Computed properties of Ba2AgHg4Sb3 (P-4m2)

This crystal was derived from Ba2AgAu4Sb3 (P-4m2) by replacing Au by Hg.

Structure relaxed by r2SCAN in the program VASP. Also run on that structure: the hybrid HSE06 (VASP). Relaxed separately: PBEsol (VASP) and the machine-learned potential PET-OMat-S.

Computing times, on virtual CPUs of a shared AMD EPYC server
Method | k-points | One run
r2SCAN (VASP) | 7×7×3 | not given
r2SCAN (GPAW) | 7×7×3 | 21 min on 8 CPUs
PBEsol (VASP) | 7×7×3 | not given
rSCAN (VASP) | 7×7×3 | not given
HSE06 (VASP) | 8×8×4 | not given
PET-OMat-S | n/a | under 1 s on 1 CPU
One run is the wall time to compute the 10-atom cell from scratch, at fixed geometry with those k-points, plus any analysis of its bands, orbitals and charges, which differs between methods. HSE06 (VASP) takes its exact exchange from every second k-point along each axis.

A machine-learned potential finds that this structure, once disturbed, distorts and gains at least 41 meV per atom. HSE06 tends to make a metal's bands too wide and its moments too large, so a GGA is often nearer to measurement. The density of states is a broadened average over interpolated bands, and can be 20% or more from the value at the Fermi level itself.

The crystal is tetragonal (P-4m2). Its primitive cell in extended XYZ format, in Å:
10
Lattice="3.8034 0 3.8034 3.8034 0 -3.8034 0 10.4255 0" pbc="T T T"
Ag 0 0 0
Sb 3.803 0 0
Sb 1.902 6.556 -1.902
Sb 1.902 3.869 1.902
Ba 1.902 2.627 -1.902
Ba 1.902 7.799 1.902
Hg 3.803 5.213 0
Hg 0 5.213 0
Hg 1.902 9.394 -1.902
Hg 1.902 1.032 1.902

Property | r2SCAN | HSE06 | PBEsol | PET-OMat-S
Formation energy (eV/atom) | −0.436 | n/a | −0.408 | −0.367
Volume per atom (Å³) | 30.16 | n/a | 28.90 | 30.83
Density of states at E_F (states/eV per atom) | 0.34 | 0.25 | 0.40 | n/a

It has no band gap in r2SCAN. It has none in HSE06 either. With 9×9×4 k-points in place of 7×7×3, r2SCAN gives a density of states at E_F of 0.30 states/eV per atom.

At 0 K, PET-OMat-S finds it unstable, with imaginary vibration at the zone centre (down to 40i cm⁻¹).